Relaxed structures from a DFT study of Re on Ga's site in ZnInGaO4 (R3m)

They can include metastable forms and reference structures, such as a clean host or a free molecule. Learned potentials proposed many of the starting structures, and made any amorphous part.

A periodic cell (Ga24In25O100ReZn25, charge +1, atomic moments summing to 2.8 μB), relaxed in r2SCAN:
175
Lattice="-8.2766 -4.7785 8.5883 0 9.557 8.5883 -8.2766 4.7785 -8.5883" pbc="T T T"
Ga -9.936 3.822 -6.068
Ga -6.629 3.82 -6.069
O -8.281 4.778 -6.079
Ga -8.285 6.687 -6.069
O -9.941 3.821 -4.119
O -6.628 3.822 -4.119
O -8.285 6.69 -4.119
In -9.942 1.908 -3.052
In -11.599 4.777 -3.054
In -8.283 4.779 -3.064
In -4.965 4.778 -3.057
In -6.626 7.653 -3.057
In -13.251 1.91 -3.046
In -6.623 1.918 -3.045
In -3.311 1.922 -3.033
In -9.932 7.647 -3.046
In -8.272 10.514 -3.033
O -11.596 2.866 -1.992
O -8.288 2.871 -1.994
O -4.976 2.878 -1.971
O -9.937 5.728 -1.994
O -6.62 5.74 -2.007
O -8.278 8.593 -1.973
Zn -9.962 5.72 -0.05
Zn -6.518 5.798 -0.08
Zn -6.625 0.015 -0.006
Zn -11.62 2.85 -0.028
Zn -8.304 2.851 -0.05
Zn -4.972 2.874 -0.008
Zn -11.578 8.591 -0.005
Zn -8.278 8.598 -0.011
O -13.269 1.9 0.548
O -9.95 1.917 0.549
O -11.594 4.764 0.548
O -8.201 4.823 0.49
O -6.654 1.943 0.58
O -3.321 1.917 0.557
O -4.942 4.79 0.573
O -9.922 7.604 0.579
O -6.603 7.669 0.572
O -8.28 10.506 0.556
Ga -11.593 -0.955 2.522
Ga -8.279 -0.95 2.525
Ga -4.969 -0.951 2.523
O -13.251 -0.008 2.508
O -9.941 -0.002 2.505
O -6.626 0.014 2.508
O -3.312 0 2.508
Ga -13.277 1.895 2.519
Ga -10.003 1.888 2.528
Ga -6.629 1.916 2.529
Ga -3.307 1.904 2.524
O -11.63 2.845 2.499
O -14.912 2.868 2.508
O -8.38 2.894 2.502
O -4.967 2.867 2.504
O -1.66 2.868 2.507
Ga -11.645 4.733 2.527
Ga -14.903 4.777 2.522
Ga -4.86 4.762 2.537
Ga -1.626 4.777 2.525
Re -8.141 4.857 2.515
O -9.958 5.631 2.498
O -13.252 5.73 2.506
O -3.262 5.749 2.511
O -6.48 5.822 2.524
Ga -13.241 7.643 2.525
Ga -9.932 7.639 2.529
Ga -3.291 7.659 2.528
Ga -6.585 7.751 2.537
O -11.579 8.591 2.507
O -8.28 8.605 2.506
O -4.93 8.64 2.512
Ga -11.586 10.51 2.523
Ga -8.283 10.523 2.523
Ga -4.954 10.543 2.525
O -9.935 11.469 2.506
O -6.625 11.467 2.507
O -11.59 -0.95 4.474
O -4.978 -0.952 4.469
O -8.284 -0.947 4.473
O -13.25 1.912 4.471
O -9.937 1.923 4.481
O -6.654 1.943 4.458
O -3.32 1.917 4.473
O -14.898 4.779 4.475
O -11.583 4.776 4.479
O -8.213 4.817 4.517
O -4.953 4.787 4.479
O -1.644 4.777 4.478
O -13.243 7.641 4.472
O -9.924 7.606 4.456
O -6.611 7.66 4.48
O -3.31 7.65 4.478
O -11.593 10.505 4.469
O -8.279 10.509 4.473
O -4.965 10.531 4.478
In -8.28 -2.866 5.545
In -9.937 0.003 5.55
In -6.628 0.003 5.539
In -13.246 5.734 5.549
In -14.902 8.603 5.545
In -11.591 8.599 5.538
In -8.275 8.604 5.549
In -1.65 8.608 5.548
In -11.596 2.867 5.554
In -8.279 2.859 5.59
In -4.967 2.873 5.551
In -9.943 5.744 5.591
In -3.292 5.74 5.556
In -6.58 5.763 5.626
In -4.954 8.621 5.556
O -9.933 -1.906 6.608
O -6.628 -1.907 6.6
O -11.592 0.96 6.611
O -8.276 0.952 6.612
O -4.979 0.963 6.595
O -13.245 3.824 6.61
O -9.923 3.834 6.612
O -6.614 3.827 6.62
O -3.304 3.823 6.615
O -14.897 6.691 6.607
O -11.593 6.698 6.613
O -8.274 6.701 6.62
O -4.938 6.71 6.628
O -1.648 6.696 6.611
O -9.935 9.547 6.594
O -13.246 9.555 6.6
O -6.621 9.569 6.614
O -3.304 9.567 6.611
Zn -9.936 -1.913 8.574
Zn -6.637 -1.913 8.568
Zn -11.554 0.965 8.576
Zn -8.267 0.956 8.581
Zn -4.973 0.954 8.566
Zn -9.921 3.832 8.589
Zn -6.61 3.824 8.593
Zn -13.221 3.854 8.576
Zn -14.904 6.691 8.574
Zn -11.584 6.705 8.583
Zn -8.272 6.705 8.595
Zn -4.951 6.7 8.6
Zn -1.655 6.692 8.578
Zn -13.254 9.55 8.567
Zn -9.938 9.556 8.567
Zn -3.31 9.561 8.578
O -8.287 -2.87 9.14
O -9.917 -0.004 9.143
O -6.617 -0.005 9.14
O -11.582 2.874 9.146
O -8.27 2.868 9.141
O -4.957 2.859 9.145
O -9.93 5.744 9.14
O -6.615 5.741 9.138
O -3.303 5.722 9.145
O -13.241 5.756 9.143
O -14.908 8.599 9.14
O -11.593 8.614 9.141
O -8.279 8.619 9.146
O -4.973 8.617 9.145
O -1.659 8.602 9.141
O -8.266 0.962 11.093
Ga -8.269 2.871 11.113
O -9.92 3.832 11.091
O -6.614 3.826 11.089
Ga -9.925 5.741 11.113
Ga -6.618 5.737 11.111
O -11.577 6.699 11.091
O -8.271 6.697 11.088
O -4.961 6.694 11.089
O -8.276 2.866 13.062
O -9.936 5.741 13.062
O -6.625 5.736 13.058
O -8.277 4.782 15.194
Zn -8.281 4.778 17.161

A periodic cell (Ga24In25O100ReZn25, charge +3, atomic moments summing to 1 μB), relaxed in r2SCAN:
175
Lattice="-8.2766 -4.7785 8.5883 0 9.557 8.5883 -8.2766 4.7785 -8.5883" pbc="T T T"
Ga -9.928 3.826 -6.073
Ga -6.626 3.824 -6.072
O -8.276 4.777 -6.066
Ga -8.279 6.683 -6.073
O -9.939 3.819 -4.119
O -6.616 3.818 -4.118
O -8.278 6.696 -4.119
In -9.94 1.911 -3.061
In -6.616 1.909 -3.061
In -11.594 4.771 -3.07
In -8.277 4.777 -3.1
In -4.962 4.773 -3.062
In -9.93 7.653 -3.07
In -6.626 7.651 -3.061
In -13.25 1.908 -3.031
In -3.307 1.908 -3.034
In -8.279 10.519 -3.031
O -11.578 2.875 -1.965
O -8.279 2.873 -2.006
O -4.978 2.872 -1.969
O -9.928 5.73 -2.013
O -6.628 5.731 -2.007
O -8.281 8.587 -1.965
Zn -8.275 2.784 -0.098
Zn -10.023 5.786 -0.121
Zn -6.549 5.773 -0.099
Zn -11.595 2.86 -0.011
Zn -4.958 2.861 -0.012
Zn -8.275 8.61 -0.011
O -13.241 1.914 0.555
O -9.904 1.93 0.603
O -6.649 1.927 0.599
O -3.313 1.911 0.554
O -11.55 4.798 0.618
O -8.269 4.774 0.571
O -4.995 4.793 0.599
O -9.931 7.602 0.619
O -6.625 7.61 0.604
O -8.279 10.508 0.556
Ga -11.601 -0.969 2.523
Ga -8.276 -0.968 2.525
Ga -4.954 -0.965 2.523
O -13.248 -0.01 2.512
O -9.94 -0.024 2.509
O -6.613 -0.02 2.508
O -3.307 -0.007 2.515
Ga -10.017 1.845 2.536
Ga -6.528 1.85 2.537
Ga -13.286 1.882 2.522
Ga -3.273 1.888 2.519
O -11.623 2.838 2.511
O -4.931 2.845 2.503
O -14.908 2.864 2.512
O -1.649 2.865 2.515
O -8.259 2.966 2.513
Ga -11.733 4.709 2.546
Ga -4.866 4.725 2.537
Ga -14.93 4.768 2.524
Re -8.325 4.807 2.521
Ga -1.642 4.771 2.523
O -13.283 5.738 2.511
O -9.873 5.697 2.533
O -6.697 5.667 2.514
O -3.29 5.736 2.508
Ga -3.3 7.649 2.525
Ga -13.258 7.653 2.527
Ga -9.946 7.803 2.546
Ga -6.606 7.751 2.536
O -11.611 8.633 2.511
O -8.27 8.644 2.511
O -4.95 8.618 2.509
Ga -11.595 10.544 2.523
Ga -4.963 10.53 2.523
Ga -8.274 10.563 2.522
O -9.935 11.477 2.511
O -6.617 11.476 2.512
O -9.893 1.939 4.447
O -11.539 4.804 4.448
O -9.931 7.588 4.448
O -6.627 7.595 4.447
O -11.589 -0.96 4.474
O -8.277 -0.952 4.468
O -4.97 -0.96 4.475
O -13.242 1.913 4.474
O -6.655 1.931 4.452
O -3.317 1.913 4.474
O -14.906 4.778 4.476
O -8.258 4.767 4.457
O -5.001 4.795 4.452
O -1.654 4.782 4.475
O -13.239 7.642 4.469
O -3.316 7.642 4.468
O -11.592 10.518 4.476
O -8.279 10.508 4.474
O -4.965 10.514 4.474
In -8.28 -2.871 5.543
In -9.933 -0.021 5.544
In -6.623 -0.02 5.547
In -11.594 2.861 5.542
In -4.962 2.863 5.546
In -13.266 5.744 5.548
In -3.296 5.743 5.548
In -14.904 8.604 5.545
In -11.609 8.614 5.548
In -8.276 8.607 5.542
In -4.949 8.611 5.544
In -1.655 8.604 5.543
In -8.273 2.826 5.643
In -6.585 5.749 5.644
In -9.968 5.753 5.675
O -9.934 -1.915 6.605
O -6.624 -1.915 6.606
O -8.279 0.927 6.619
O -11.579 0.96 6.599
O -4.971 0.957 6.604
O -13.234 3.829 6.598
O -9.931 3.821 6.609
O -6.623 3.822 6.611
O -3.316 3.824 6.604
O -14.904 6.693 6.607
O -11.618 6.707 6.622
O -8.275 6.688 6.609
O -4.944 6.704 6.619
O -1.655 6.692 6.606
O -9.934 9.544 6.598
O -6.622 9.545 6.598
O -13.249 9.558 6.607
O -3.31 9.558 6.605
Zn -9.929 -1.919 8.568
Zn -6.629 -1.921 8.57
Zn -8.28 0.934 8.597
Zn -11.575 0.956 8.569
Zn -4.985 0.957 8.572
Zn -13.234 3.832 8.57
Zn -9.936 3.817 8.608
Zn -6.618 3.819 8.606
Zn -3.322 3.836 8.572
Zn -14.903 6.698 8.571
Zn -11.608 6.701 8.602
Zn -8.275 6.694 8.609
Zn -4.95 6.702 8.597
Zn -1.652 6.699 8.57
Zn -9.937 9.543 8.57
Zn -6.616 9.544 8.569
Zn -13.253 9.556 8.571
Zn -3.303 9.556 8.568
O -8.279 -2.871 9.142
O -9.945 -0.011 9.142
O -6.614 -0.011 9.143
O -11.601 2.858 9.142
O -8.276 2.856 9.13
O -4.952 2.858 9.146
O -13.258 5.728 9.142
O -9.941 5.738 9.127
O -6.612 5.737 9.131
O -3.298 5.731 9.143
O -14.903 8.603 9.142
O -11.59 8.616 9.142
O -8.277 8.615 9.142
O -4.964 8.616 9.143
O -1.654 8.604 9.142
O -8.283 0.955 11.081
Ga -8.278 2.866 11.113
O -9.93 3.823 11.074
O -6.625 3.824 11.078
Ga -9.933 5.734 11.111
Ga -6.622 5.735 11.113
O -11.588 6.689 11.077
O -8.277 6.687 11.074
O -4.969 6.694 11.081
O -8.279 2.866 13.056
O -9.936 5.735 13.055
O -6.622 5.735 13.056
O -8.28 4.779 15.188
Zn -8.278 4.778 17.153

A periodic cell (Ga8In9O36ReZn9, charge +4), relaxed in HSE06:
63
Lattice="-4.966 -8.6013 0 4.966 -8.6013 0 -1.6553 -4.7785 8.5883" pbc="T T T"
Zn -4.953 -8.612 0.012
Zn -0.014 -5.729 0.009
O 1.654 -6.692 0.538
O 0.04 -15.264 0.616
O -1.616 -12.402 0.61
O -3.304 -9.564 0.565
O -0.002 -9.606 0.611
O 3.304 -9.61 0.616
O -1.692 -6.678 0.64
O -0.031 -3.801 0.639
O 1.658 -12.426 0.668
O 0.003 -17.207 2.509
Ga -0.102 -15.347 2.533
O -1.683 -14.35 2.506
O 1.661 -14.193 2.526
Ga -1.747 -12.483 2.539
Re 1.656 -12.426 2.525
O -3.302 -11.471 2.532
O 0.122 -11.542 2.518
O 3.19 -11.548 2.528
Ga -3.303 -9.563 2.516
Ga 0.003 -9.452 2.539
Ga 3.306 -9.444 2.532
O -1.651 -8.61 2.533
O 1.653 -8.573 2.506
Ga 1.655 -6.691 2.516
O 0.031 -5.753 2.507
Ga -1.545 -6.753 2.557
Ga 0.108 -3.889 2.557
O -1.665 -18.232 4.424
O 0.058 -15.249 4.424
O -1.584 -12.392 4.442
O 1.65 -12.423 4.363
O 0.006 -9.639 4.441
O -3.317 -15.29 4.473
O -5.026 -12.406 4.452
O -3.308 -9.561 4.453
O -1.704 -6.649 4.451
In 0.005 -17.207 5.463
In -1.657 -14.324 5.496
In -3.303 -11.463 5.504
In -1.657 -8.613 5.503
In 1.643 -8.609 5.496
In 1.653 -14.386 5.647
In 3.352 -11.444 5.646
In 0.001 -5.737 5.554
In -0.06 -11.436 5.702
O -1.634 -16.26 6.523
O -3.303 -13.354 6.579
O 0.013 -13.384 6.592
O -4.942 -10.48 6.584
O -1.707 -10.484 6.629
O 1.664 -10.523 6.592
O -3.327 -7.685 6.583
O -0.02 -7.667 6.579
O -1.687 -4.761 6.608
Zn -1.798 -16.167 8.42
Zn -4.947 -10.658 8.474
Zn -3.179 -7.594 8.473
Zn -3.319 -13.381 8.556
Zn -0.009 -13.383 8.584
Zn 1.651 -10.508 8.584
Zn -0.006 -7.643 8.557

A periodic cell (Ga8In9O36ReZn9, charge +3, net moment 1 μB), relaxed in HSE06:
63
Lattice="-4.966 -8.6013 0 4.966 -8.6013 0 -1.6553 -4.7785 8.5883" pbc="T T T"
Zn -4.954 -8.611 0.006
Zn -0.014 -5.729 0.004
O 1.655 -6.692 0.541
O 0.031 -15.275 0.605
O -1.616 -12.401 0.611
O 1.67 -12.435 0.605
O -3.301 -9.566 0.563
O -0.003 -9.607 0.612
O 3.31 -9.596 0.605
O -1.685 -6.684 0.613
O -0.022 -3.804 0.613
O 0.006 -17.208 2.513
Ga -0.069 -15.333 2.528
O -1.677 -14.351 2.506
O 1.667 -14.214 2.524
Ga -1.767 -12.484 2.537
Re 1.601 -12.395 2.531
O -3.324 -11.47 2.526
O 0.082 -11.518 2.535
O 3.21 -11.542 2.525
Ga -3.307 -9.561 2.516
Ga 3.311 -9.479 2.528
Ga -0.006 -9.433 2.537
O -1.662 -8.592 2.527
O 1.657 -8.578 2.506
Ga -1.583 -6.72 2.545
Ga 1.652 -6.69 2.516
O 0.021 -5.748 2.5
Ga 0.06 -3.873 2.545
O -1.659 -18.212 4.432
O 0.043 -15.264 4.432
O -1.594 -12.398 4.441
O 1.68 -12.44 4.441
O 0.006 -9.627 4.441
O -3.314 -15.291 4.468
O -5 -12.418 4.457
O -3.301 -9.565 4.456
O -1.68 -6.666 4.457
In 0.01 -17.21 5.476
In -1.653 -14.33 5.502
In -3.304 -11.465 5.516
In -1.656 -8.611 5.516
In 1.65 -8.608 5.502
In 1.659 -14.373 5.616
In 3.343 -11.455 5.616
In 0.004 -5.738 5.553
In -0.036 -11.449 5.68
O -1.636 -16.259 6.535
O -3.296 -13.364 6.581
O 0.004 -13.39 6.6
O -4.948 -10.491 6.583
O -1.687 -10.495 6.62
O 1.665 -10.513 6.6
O -3.321 -7.673 6.583
O -0.007 -7.669 6.581
O -1.67 -4.771 6.61
Zn -1.74 -16.201 8.444
Zn -4.954 -10.591 8.501
Zn -3.24 -7.621 8.501
Zn -3.308 -19.11 8.586
Zn -3.318 -13.379 8.558
Zn -0.004 -13.387 8.586
Zn -0.007 -7.645 8.558

A periodic cell (Ga8In9O36ReZn9, charge +2, net moment 2 μB), relaxed in HSE06:
63
Lattice="-4.966 -8.6013 0 4.966 -8.6013 0 -1.6553 -4.7785 8.5883" pbc="T T T"
Zn -1.655 -14.328 -0.001
Zn -4.957 -8.61 0.003
O 1.653 -12.425 0.529
O 1.653 -6.692 0.549
O 0.024 -15.281 0.595
O -1.637 -12.406 0.592
O -3.304 -9.564 0.566
O -0.009 -9.586 0.593
O 3.311 -9.587 0.595
O -1.68 -6.687 0.601
O -0.018 -3.807 0.601
O 0.006 -17.208 2.512
Ga -0.061 -15.328 2.528
O -1.67 -14.344 2.505
O 1.658 -14.266 2.524
Ga -1.714 -12.46 2.532
Re 1.654 -12.426 2.53
O -3.308 -11.47 2.527
O 0.06 -11.506 2.517
O 3.25 -11.508 2.527
Ga -3.305 -9.562 2.519
Ga 0 -9.491 2.532
Ga 3.31 -9.489 2.528
O -1.654 -8.606 2.527
O 1.654 -8.587 2.505
Ga -1.59 -6.729 2.538
Ga 1.654 -6.691 2.519
O 0.016 -5.745 2.501
Ga 0.064 -3.863 2.538
O -1.659 -18.193 4.443
O 0.027 -15.274 4.443
O -3.315 -15.291 4.469
O -4.993 -12.42 4.457
O -1.619 -12.41 4.455
O 1.651 -12.424 4.511
O -3.307 -9.562 4.461
O 0.004 -9.599 4.454
O -1.675 -6.671 4.456
In 0.004 -17.207 5.496
In -1.657 -14.331 5.518
In -3.306 -11.468 5.518
In -1.655 -8.609 5.517
In 1.649 -8.605 5.518
In 0.001 -5.736 5.548
In 1.655 -14.353 5.6
In -0.021 -11.458 5.636
In 3.325 -11.462 5.601
O -1.647 -16.253 6.55
O -3.307 -13.366 6.585
O -0.007 -13.393 6.61
O -4.956 -10.502 6.577
O -1.679 -10.5 6.613
O 1.662 -10.502 6.611
O -3.315 -7.661 6.577
O -0.011 -7.657 6.585
O -1.658 -4.778 6.615
Zn -1.697 -16.226 8.488
Zn -4.959 -10.556 8.511
Zn -3.272 -7.634 8.51
Zn -3.315 -13.382 8.559
Zn -0.009 -13.387 8.587
Zn -1.667 -10.509 8.585
Zn -0.003 -7.645 8.559

A periodic cell (Ga8In9O36ReZn9, charge +1, net moment 3 μB), relaxed in HSE06:
63
Lattice="-4.966 -8.6013 0 4.966 -8.6013 0 -1.6553 -4.7785 8.5883" pbc="T T T"
O -0.013 -15.278 0.548
O 1.733 -12.384 0.512
O -1.653 -12.44 0.554
O -3.311 -9.572 0.562
O -0.006 -9.601 0.583
O 3.32 -9.546 0.572
O -1.69 -6.686 0.587
O 1.621 -6.709 0.552
O 0.019 -3.823 0.575
O 0.025 -17.18 2.51
Ga -0.055 -15.295 2.525
O -1.699 -14.366 2.501
O 1.563 -14.308 2.508
Ga -1.679 -12.478 2.528
Re 1.795 -12.353 2.521
O -0.004 -11.579 2.504
O -3.274 -11.472 2.525
O 3.438 -11.39 2.527
Ga -3.299 -9.561 2.521
Ga -0.004 -9.576 2.525
Ga 3.337 -9.469 2.532
O -1.647 -8.608 2.515
O 1.646 -8.613 2.511
Ga -1.665 -6.7 2.528
Ga 1.621 -6.711 2.523
O -0.012 -5.74 2.509
Ga 0.091 -3.848 2.536
O -1.65 -18.154 4.472
O -3.326 -15.301 4.477
O -0.006 -15.276 4.478
O -4.957 -12.428 4.48
O -1.638 -12.441 4.483
O 1.72 -12.393 4.509
O -3.313 -9.565 4.466
O -0.002 -9.609 4.452
O -1.683 -6.675 4.452
In 0.007 -17.193 5.523
In -1.664 -14.342 5.546
In -3.298 -11.475 5.536
In -1.655 -8.611 5.505
In 1.65 -8.61 5.527
In -0.001 -5.737 5.542
In 1.654 -14.341 5.565
In -0.015 -11.472 5.593
In 3.346 -11.448 5.608
O -1.656 -16.256 6.586
O -3.31 -13.38 6.609
O 0.008 -13.384 6.605
O -4.946 -10.493 6.599
O -1.669 -10.503 6.604
O 1.65 -10.509 6.598
O -0.016 -7.659 6.573
O -3.296 -7.647 6.571
O -1.65 -4.782 6.603
Zn -1.678 -16.265 8.537
Zn -3.215 -7.595 8.508
Zn -0.015 -19.127 8.553
Zn -6.606 -13.369 8.578
Zn -3.313 -13.388 8.583
Zn -0.011 -13.397 8.583
Zn -1.679 -10.512 8.577
Zn 1.62 -10.528 8.575
Zn 0.016 -7.651 8.55

A periodic cell (Ga8In9O36ReZn9, net moment 4 μB), relaxed in HSE06:
63
Lattice="-4.966 -8.6013 0 4.966 -8.6013 0 -1.6553 -4.7785 8.5883" pbc="T T T"
Zn 3.281 -11.488 0.037
Zn 4.955 -8.616 0.004
Zn 1.638 -2.869 0.012
O 1.565 -12.479 0.51
O 0.006 -9.525 0.544
O -1.626 -6.699 0.543
O -0.003 -15.302 0.568
O -1.662 -12.427 0.567
O -3.308 -9.553 0.569
O 3.293 -9.564 0.55
O 1.666 -6.681 0.554
O -0.011 -3.835 0.557
O -0.007 -17.217 2.519
Ga -0.006 -15.313 2.535
O 1.732 -14.528 2.521
O -1.66 -14.343 2.526
Re 1.431 -12.559 2.517
Ga -1.673 -12.425 2.53
O -3.324 -11.472 2.522
O 3.342 -11.451 2.495
O -0.12 -11.309 2.521
Ga -3.313 -9.559 2.533
Ga 3.311 -9.572 2.529
Ga 0.006 -9.473 2.537
O -1.652 -8.602 2.526
O 1.67 -8.582 2.518
Ga -1.581 -6.731 2.541
Ga 1.671 -6.682 2.531
O 0.023 -5.738 2.519
Ga -0.014 -3.82 2.53
O -1.667 -18.17 4.487
O -3.314 -15.292 4.488
O 0.002 -15.301 4.487
O 1.59 -12.471 4.513
O -4.984 -12.437 4.484
O -1.656 -12.425 4.479
O -3.309 -9.554 4.481
O 0.008 -9.532 4.509
O -1.635 -6.699 4.518
In -0.009 -17.214 5.548
In -1.659 -14.334 5.536
In -3.319 -11.472 5.53
In 3.298 -11.478 5.539
In 1.646 -14.372 5.605
In -0.027 -11.457 5.587
In -1.657 -8.601 5.576
In 1.65 -8.599 5.56
In 0 -5.739 5.568
O -1.664 -16.242 6.59
O -3.318 -13.375 6.594
O -0.018 -13.384 6.607
O -4.974 -10.529 6.584
O -1.674 -10.512 6.603
O 1.654 -10.525 6.603
O -3.331 -7.669 6.635
O 0.001 -7.642 6.632
O -1.672 -4.773 6.611
Zn -1.716 -16.196 8.546
Zn -4.955 -10.593 8.542
Zn -3.298 -19.111 8.582
Zn -3.312 -13.378 8.565
Zn 0.002 -13.364 8.575
Zn -1.645 -10.515 8.577

A periodic cell (Ga8In9O36ReZn9, charge +4), relaxed in DD-RSH-CAM:
63
Lattice="-4.966 -8.6013 0 4.966 -8.6013 0 -1.6553 -4.7785 8.5883" pbc="T T T"
Zn -4.954 -8.611 0.014
Zn -0.013 -5.729 0.009
O 1.654 -6.692 0.546
O 0.036 -15.267 0.627
O -1.62 -12.405 0.621
O -3.306 -9.563 0.579
O -0.002 -9.601 0.622
O 3.305 -9.604 0.627
O -1.689 -6.679 0.65
O -0.029 -3.803 0.649
O 1.658 -12.426 0.683
O -0.001 -17.204 2.513
Ga -0.104 -15.346 2.537
O -1.685 -14.352 2.509
O 1.659 -14.18 2.525
Ga -1.747 -12.484 2.541
Re 1.655 -12.426 2.515
O 3.177 -11.553 2.526
O -3.303 -11.474 2.533
O 0.134 -11.549 2.517
Ga -3.305 -9.562 2.524
Ga 0.004 -9.451 2.541
Ga 3.305 -9.444 2.537
O -1.648 -8.608 2.534
O 1.653 -8.57 2.508
Ga 1.655 -6.692 2.519
O 0.034 -5.755 2.509
Ga -1.545 -6.752 2.559
Ga 0.107 -3.89 2.559
O 1.654 -12.425 4.346
O -1.663 -18.225 4.425
O 0.052 -15.255 4.425
O -5.022 -12.409 4.449
O -1.59 -12.399 4.441
O 0.009 -9.63 4.44
O -1.698 -6.651 4.448
O -3.315 -15.291 4.472
O -3.311 -9.56 4.456
In 0.007 -17.208 5.472
In -1.658 -14.327 5.497
In -3.304 -11.461 5.502
In -1.66 -8.613 5.501
In 1.645 -8.606 5.497
In 0.004 -5.738 5.55
In 1.654 -14.389 5.635
In 3.355 -11.443 5.634
In -0.06 -11.436 5.688
O -1.636 -16.259 6.521
O -3.305 -13.353 6.569
O 0.017 -13.381 6.573
O -4.946 -10.488 6.579
O -1.701 -10.488 6.614
O 1.664 -10.529 6.573
O -3.323 -7.678 6.578
O -0.022 -7.667 6.568
O -1.688 -4.761 6.591
Zn -1.8 -16.166 8.428
Zn -4.949 -10.66 8.482
Zn -3.177 -7.591 8.481
Zn -3.321 -13.381 8.563
Zn -0.007 -13.382 8.582
Zn 1.651 -10.509 8.582
Zn -0.006 -7.64 8.563

A periodic cell (Ga8In9O36ReZn9, charge +3, net moment 1 μB), relaxed in DD-RSH-CAM:
63
Lattice="-4.966 -8.6013 0 4.966 -8.6013 0 -1.6553 -4.7785 8.5883" pbc="T T T"
Zn -1.654 -14.334 0
Zn -4.954 -8.611 0.01
Zn 1.652 -8.607 0
Zn -0.013 -5.729 0.008
O 0.03 -15.276 0.617
O -1.616 -12.401 0.622
O 1.676 -12.439 0.617
O -3.302 -9.565 0.576
O -0.003 -9.606 0.623
O 3.31 -9.594 0.617
O -1.684 -6.685 0.623
O 1.655 -6.692 0.553
O -0.021 -3.804 0.623
O 0.004 -17.207 2.514
Ga -0.076 -15.335 2.532
O -1.68 -14.352 2.506
O 1.663 -14.208 2.523
Ga -1.772 -12.488 2.539
Re 1.603 -12.396 2.531
O -3.324 -11.471 2.527
O 0.092 -11.525 2.535
O 3.202 -11.542 2.524
Ga -3.309 -9.56 2.522
Ga 3.309 -9.473 2.532
Ga -0.005 -9.427 2.539
O -1.661 -8.591 2.527
O 1.656 -8.575 2.506
Ga -1.58 -6.721 2.547
Ga 1.651 -6.689 2.52
O 0.021 -5.748 2.501
Ga 0.062 -3.876 2.547
O -1.659 -18.208 4.432
O 0.04 -15.267 4.432
O -1.598 -12.4 4.438
O 1.687 -12.444 4.43
O 0.005 -9.622 4.438
O -3.314 -15.292 4.468
O -4.998 -12.417 4.454
O -3.302 -9.564 4.458
O -1.68 -6.669 4.454
In 0.01 -17.21 5.477
In -1.654 -14.33 5.498
In -3.304 -11.464 5.512
In -1.657 -8.612 5.512
In 1.65 -8.608 5.498
In 0.004 -5.738 5.545
In 1.659 -14.376 5.609
In 3.346 -11.454 5.608
In -0.038 -11.448 5.669
O -1.639 -16.258 6.529
O -3.298 -13.364 6.571
O 0.008 -13.386 6.586
O -4.95 -10.495 6.576
O -1.685 -10.497 6.609
O 1.663 -10.518 6.586
O -3.319 -7.67 6.576
O -0.008 -7.667 6.571
O -1.671 -4.77 6.597
Zn -1.738 -16.202 8.449
Zn -4.954 -10.595 8.505
Zn -3.236 -7.619 8.505
Zn -3.319 -13.38 8.563
Zn -0.006 -7.642 8.563

A periodic cell (Ga8In9O36ReZn9, charge +2, net moment 2 μB), relaxed in DD-RSH-CAM:
63
Lattice="-4.966 -8.6013 0 4.966 -8.6013 0 -1.6553 -4.7785 8.5883" pbc="T T T"
Zn -1.656 -14.329 0.003
Zn -4.956 -8.61 0.007
Zn 1.648 -8.608 0.002
Zn -0.01 -5.731 0.001
O 1.654 -12.425 0.54
O 0.024 -15.281 0.606
O -1.637 -12.407 0.602
O -3.304 -9.564 0.578
O -0.008 -9.585 0.603
O 3.311 -9.587 0.606
O -1.68 -6.687 0.611
O 1.654 -6.692 0.561
O -0.017 -3.807 0.611
O 0.005 -17.207 2.512
Ga -0.064 -15.328 2.532
O -1.671 -14.345 2.505
O 1.657 -14.26 2.523
Ga -1.716 -12.462 2.535
Re 1.654 -12.426 2.532
O -3.308 -11.471 2.527
O 0.065 -11.509 2.517
O 3.244 -11.511 2.525
Ga -3.306 -9.562 2.524
Ga 0.001 -9.488 2.534
Ga 3.309 -9.486 2.532
O -1.654 -8.605 2.527
O 1.654 -8.585 2.506
Ga -1.587 -6.729 2.54
Ga 1.654 -6.691 2.523
O 0.017 -5.746 2.502
Ga 0.066 -3.865 2.54
O -1.659 -18.192 4.442
O 0.025 -15.275 4.442
O -3.314 -15.291 4.468
O -4.992 -12.42 4.454
O -1.622 -12.411 4.453
O 1.652 -12.424 4.507
O -3.307 -9.561 4.462
O 0.004 -9.596 4.452
O -1.674 -6.673 4.454
In 0.004 -17.207 5.494
In -1.657 -14.331 5.514
In -3.306 -11.467 5.514
In -1.656 -8.609 5.513
In 1.649 -8.605 5.514
In 0.001 -5.736 5.541
In 1.655 -14.354 5.594
In -0.022 -11.457 5.627
In 3.325 -11.461 5.594
O -1.648 -16.252 6.542
O -3.308 -13.367 6.575
O -0.006 -13.391 6.599
O -4.958 -10.505 6.569
O -1.676 -10.502 6.601
O 1.661 -10.504 6.599
O -3.315 -7.658 6.568
O -0.012 -7.656 6.574
O -1.659 -4.778 6.603
Zn -1.696 -16.226 8.492
Zn -4.959 -10.556 8.514
Zn -3.272 -7.633 8.514
Zn -3.316 -13.382 8.564
Zn -0.003 -7.644 8.564
